Crystal record: LiAg2P (Fm-3m)

LiAg2P was built from LiAg2Sb (Fm-3m) by replacing Sb by P.

How was it computed?
We optimised the atoms and lattice with plane-wave PBEsol in GPAW, keeping the symmetry. For comparison we relaxed it with the machine-learned potential SevenNet-l3i5.

Computing times, on virtual CPUs of a shared server
Method | k-points | One run
PBEsol (GPAW) | 10×10×10 | 32 s on 2 CPUs
MS2 (VASP) | 10×10×10 | not given
SevenNet-l3i5 | n/a | under 1 s on 1 CPU
One run is the wall time to compute the 4-atom cell from scratch, at fixed geometry with those k-points, plus any analysis of its bands, orbitals and charges, which differs between methods.

A machine-learned potential finds that this structure, once disturbed, distorts and gains at least 78 meV per atom. The density of states is a broadened average over interpolated bands, and can be 20% or more from the value at the Fermi level itself. The formation energy's elemental references include orthorhombic P.

What does the calculation predict?
Formation energy (eV/atom): PBEsol gives −0.146, SevenNet-l3i5 gives −0.119
Volume per atom (Å³): PBEsol gives 15.13, SevenNet-l3i5 gives 16.17
Density of states at E_F (states/eV per atom): PBEsol gives 0.12

It has no band gap in PBEsol, and the states at the Fermi level are mainly P p and Ag d.

What is known of its stability?
At 0 K, SevenNet-l3i5 finds it unstable, with imaginary vibration at the zone centre (down to 81i cm⁻¹).

Where are the atoms?
The crystal is cubic (Fm-3m). Its primitive cell in fractional coordinates:
a, b, c = 4.407, 4.407, 4.407 Å; α, β, γ = 60°, 60°, 60°
Li 0.5 0.5 0.5
Ag 0.75 0.75 0.75
Ag 0.25 0.25 0.25
P 0 0 0